Computed properties of Ga3NAsSb (P3m1)

The starting structure is that of GaAs (F-43m), with 1/3 of the As replaced by Sb and 1/3 of the As replaced by N in one ordered arrangement.

Structure relaxed by PBEsol in our DFT code. Relaxed separately: the machine-learned potential PET-MAD-S 1.6.

Computing times, on virtual CPUs of a shared Intel Xeon (Granite Rapids) server
Method | k-points | One run
PBEsol (our DFT code) | 10×10×2 | 2.1 min on 1 CPU
r2SCAN (VASP) | 10×10×2 | not given
HSE03 (our DFT code) | 5×5×1 | 2.9 min on 2 CPUs
PET-MAD-S 1.6 | n/a | under 1 s on 1 CPU
One run is the wall time to compute the 12-atom cell from scratch, at fixed geometry with those k-points, plus any analysis of its bands, orbitals and charges, which differs between methods.

A machine-learned potential finds that this structure, once disturbed, distorts and gains at least 106 meV per atom. The density of states is a broadened average over interpolated bands, and can be 20% or more from the value at the Fermi level itself.

The crystal is trigonal (P3m1). Its primitive cell in extended XYZ format, in Å:
12
Lattice="3.8418 0 0 -1.9209 3.3271 0 0 0 19.2101" pbc="T T T"
N 0 0 12.27
N 0 2.218 14.704
Ga 0 0 19.038
Ga 0 2.218 3.153
Ga 1.921 1.109 7.013
Ga 0 0 10.343
Ga 0 2.218 12.772
Ga 1.921 1.109 15.121
As 0 0 2.254
As 1.921 1.109 9.399
Sb 0 2.218 5.781
Sb 1.921 1.109 17.82

Property | Method and value
Formation energy (eV/atom) | PBEsol gives 0.037, PET-MAD-S 1.6 gives −0.048
Volume per atom (Å³) | PBEsol gives 20.46, PET-MAD-S 1.6 gives 20.59
Density of states within 0.4 eV of E_F (states/eV per atom) | PBEsol gives 0.14

It has no band gap in PBEsol.

At 0 K, PET-MAD-S 1.6 finds it unstable, with imaginary vibration in a supercell of 48 atoms (down to 88i cm⁻¹). In PBEsol it is unstable against its elements.